Relaxed structures: HfNi8

Films of HfNi8 were cut with (100) or (110) faces. Each has the bulk's composition, and bare surfaces. Indices refer to the conventional cell of the ordered crystal (I4/mmm). On the cubic axes of the simpler crystal in which Ni and Hf aren't told apart, (100) is of the type {110} and (110) is of the type {100}. The in-plane lattice was held at the bulk's, and all atoms relaxed.

HfNi8 (I4/mmm), spin-polarized, relaxed in PBEsol:
{"group": "I4/mmm", "cell": {"a": 7.555, "c": 3.565}, "sites": [["Hf", "2a", 0, 0, 0], ["Ni", "8h", 0.1739, 0.1739, 0.5], ["Ni", "8i", 0, 0.3396, 0]]}

The (100) surface of HfNi8 (I4/mmm), 7.6 Å film, spin-polarized, relaxed in PBEsol:
18
Lattice="3.5652 0 0 0 7.5552 0 0 0 19.4053" pbc="T T F"
Ni 0 2.344 6.595
Ni 0 5.211 6.595
Ni 0 0 6.774
Hf 1.783 3.778 7.662
Ni 1.783 1.196 7.883
Ni 1.783 6.359 7.883
Ni 0 0 9.122
Ni 0 2.476 9.082
Ni 0 5.079 9.082
Ni 1.783 1.301 10.323
Ni 1.783 3.778 10.284
Ni 1.783 6.254 10.323
Ni 0 2.581 11.522
Ni 0 4.974 11.522
Hf 0 0 11.744
Ni 1.783 3.778 12.631
Ni 1.783 1.433 12.81
Ni 1.783 6.122 12.81

The (110) surface of HfNi8 (I4/mmm), 10.7 Å film, spin-polarized, relaxed in PBEsol:
18
Lattice="5.6319 0 0 -1.1285 3.3819 0 0 0 22.0585" pbc="T T F"
Ni 0 0 6.53
Ni 3.305 1.103 6.618
Ni 1.199 2.279 6.618
Hf -0.564 1.691 8.325
Ni 1.765 0.589 8.37
Ni 2.739 2.793 8.37
Ni 0 0 10.21
Ni 3.354 1.119 10.177
Ni 1.149 2.263 10.177
Ni -0.564 1.691 11.849
Ni 1.714 0.572 11.881
Ni 2.79 2.81 11.881
Hf 0 0 13.734
Ni 3.303 1.102 13.689
Ni 1.2 2.28 13.689
Ni 1.763 0.588 15.44
Ni 2.74 2.794 15.44
Ni -0.564 1.691 15.528
